Relaxed structures: Pt2Se3Te

In Pt2Se3Te, a fraction x of the Se atoms was replaced by S. Every composition used one cell of 12 atoms with 6 of these sites, and the atoms and the lattice relaxed.

Pt2Se3Te (P1), relaxed in r2SCAN+D3(BJ):
12
Lattice="-2.9236 1.9077 -5.3918 -6.1223 -1.9132 0.3886 -3.1935 3.8154 5.7797" pbc="T T T"
Se -5.077 1.907 -4.082
Pt -4.552 -0.003 -2.49
Se -6.776 -0.001 -1.214
Se -6.773 3.817 -1.215
Se -3.98 1.906 -0.939
Pt -6.125 1.905 0.355
Se -8.273 1.904 1.698
Te -5.417 -0.007 2.031
Te -5.415 3.811 2.031
Pt -1.626 1.908 2.901
Se -7.176 1.903 4.841
Pt -3.199 3.815 5.746

Pt2Se3Te (P1), relaxed in rVV10:
12
Lattice="-2.9346 1.9526 -5.4887 -6.2032 -1.9559 0.4278 -3.265 3.9033 5.9151" pbc="T T T"
Se -5.14 1.952 -4.15
Pt -4.598 -0.002 -2.519
Se -6.867 -0.001 -1.209
Se -6.865 3.905 -1.209
Se -4.01 1.951 -0.93
Pt -6.207 1.95 0.393
Se -8.407 1.949 1.766
Te -5.489 -0.005 2.104
Te -5.487 3.901 2.103
Pt -1.661 1.951 2.969
Se -7.277 1.949 4.986
Pt -3.271 3.903 5.881

Pt4Se5STe2 (P1), relaxed in rVV10:
12
Lattice="-2.9574 1.9359 -5.4923 -6.1838 -1.9448 0.3906 -3.2188 3.8751 5.8833" pbc="T T T"
S -5.046 1.938 -4.095
Pt -4.607 0.019 -2.558
Pt -4.596 3.85 -2.559
Se -6.881 0.006 -1.242
Se -6.877 3.866 -1.249
Se -3.985 1.935 -0.948
Pt -0.041 0 -0.012
Pt -6.183 1.932 0.353
Se -8.386 1.93 1.698
Te -5.43 -0.004 2.065
Te -5.441 3.863 2.066
Se -7.285 1.932 4.897

Pt2SeS2Te (P1), relaxed in r2SCAN+D3(BJ):
12
Lattice="-2.8371 1.869 -5.2492 -5.9674 -1.8657 0.3955 -3.1328 3.7359 5.644" pbc="T T T"
S -4.915 1.87 -3.957
Pt -4.462 0.002 -2.438
S -6.592 0.003 -1.165
S -6.593 3.738 -1.165
Se -3.872 1.87 -0.895
Pt -6.016 1.869 0.345
S -8.047 1.87 1.687
Te -5.255 0.001 2.014
Te -5.257 3.737 2.014
Pt -1.626 1.868 2.811
Se -7.003 1.87 4.749
Pt -3.18 3.735 5.594

Pt2SeS2Te (P1), relaxed in rVV10:
12
Lattice="-2.847 1.9074 -5.3417 -6.0414 -1.9077 0.4299 -3.1938 3.8135 5.7709" pbc="T T T"
S -4.972 1.908 -4.021
Pt -4.505 0 -2.467
S -6.675 0.001 -1.161
S -6.675 3.815 -1.161
Se -3.896 1.907 -0.889
Pt -6.09 1.906 0.378
S -8.166 1.907 1.751
Te -5.317 -0.002 2.08
Te -5.317 3.812 2.08
Pt -1.658 1.907 2.874
Se -7.09 1.906 4.883
Pt -3.243 3.813 5.72

Pt4SeS5Te2 (P1), relaxed in rVV10:
12
Lattice="-2.9119 1.8925 -5.3414 -6.0737 -1.8901 0.3745 -3.1641 3.7845 5.7159" pbc="T T T"
S -4.972 1.893 -4.01
S -6.733 0.009 -1.211
S -6.733 3.78 -1.216
Se -3.918 1.894 -0.904
Pt -6.122 1.893 0.327
S -8.204 1.893 1.662
Te -5.315 0.006 2.029
Te -5.318 3.779 2.028
Pt -1.636 1.914 2.863
Pt -7.713 3.764 3.236
S -7.226 1.895 4.723
Pt -3.188 3.784 5.649

Pt2S3Te (P1), relaxed in r2SCAN+D3(BJ):
12
Lattice="-2.9718 1.8376 -5.2676 -6.0444 -1.8413 0.2835 -3.0698 3.6773 5.5515" pbc="T T T"
S -4.997 1.838 -3.995
Pt -4.558 -0.002 -2.476
S -6.71 -0.001 -1.269
S -6.709 3.678 -1.269
S -4.057 1.837 -1.02
Pt -6.062 1.836 0.224
S -8.068 1.837 1.556
Te -5.269 -0.004 1.911
Te -5.267 3.674 1.911
Pt -1.585 1.839 2.792
S -7.128 1.837 4.532
Pt -3.089 3.677 5.492

Pt2S3Te (P1), relaxed in rVV10:
12
Lattice="-2.9707 1.877 -5.3443 -6.1008 -1.8776 0.3218 -3.1294 3.7535 5.6658" pbc="T T T"
S -5.034 1.877 -4.044
Pt -4.585 0 -2.494
S -6.782 0.001 -1.263
S -6.782 3.755 -1.263
S -4.078 1.877 -1.007
Pt -6.122 1.876 0.259
S -8.164 1.877 1.622
Te -5.308 -0.003 1.98
Te -5.308 3.752 1.98
Pt -1.614 1.877 2.851
S -7.207 1.877 4.659
Pt -3.151 3.753 5.604
